Crystal record: SnPbSi3Ge5 (P1)

SnPbSi3Ge5 was modelled from Sn2Si3Ge5 (C2; itself made from SiGe by substitution) by replacing 50% of the Sn by Pb in an ordered pattern.

PBEsol: plane-wave DFT (our DFT code), gave the structure
HSE06@PBE: hybrid DFT (GPAW), at the PBEsol geometry
PET-OMat-S: machine-learned potential, relaxed for itself
r2SCAN+rVV10: meta-GGA DFT (our DFT code), at the PBEsol geometry

Computing times, on virtual CPUs of a shared Intel Xeon (Granite Rapids) server
Method | k-points | One run
PBEsol (our DFT code) | 7×7×5 | 3.3 min on 4 CPUs
r2SCAN+rVV10 (our DFT code) | 7×7×5 | 4.4 min on 2 CPUs
HSE06@PBE (GPAW) | 4×4×3 | not given
PET-OMat-S | n/a | under 1 s on 1 CPU
One run is the wall time to compute the 10-atom cell from scratch, at fixed geometry with those k-points, plus any analysis of its bands, orbitals and charges, which differs between methods.

Spin-orbit coupling is left out of the properties listed below, though the crystal holds Pb.

The crystal is triclinic (P1). Its primitive cell in extended XYZ format, in Å:
10
Lattice="-0.0175 -2.8991 6.4442 -0.0174 2.8994 6.4443 -6.4655 -0.0003 -6.4267" pbc="T T T"
Si -6.472 -2.886 0.01
Si -1.236 -0.003 3.869
Si -5.269 0.001 2.61
Ge -5.958 1.566 -1.945
Ge -0.505 1.606 8.417
Ge -1.797 -1.48 5.683
Ge -3.262 1.151 3.268
Ge -4.73 -1.403 0.732
Pb -2.588 0.002 7.783
Sn -3.919 -0.002 -1.332

Si has 4 Ge at 2.40 to 2.43 Å; Sn has 4 Ge at 2.62 to 2.64 Å.

Property | Method and value
Band gap (eV) | PBEsol gives 0.18, HSE06@PBE gives 0.72, r2SCAN+rVV10 gives 0.46
Formation energy (eV/atom) | PBEsol gives 0.096, PET-OMat-S gives 0.104
Volume per atom (Å³) | PBEsol gives 24.22, PET-OMat-S gives 25.20
Bulk modulus (GPa) | PET-OMat-S gives 55

At 0 K, PET-OMat-S finds no imaginary vibration in a supercell of 40 atoms. In PBEsol it is unstable against its elements.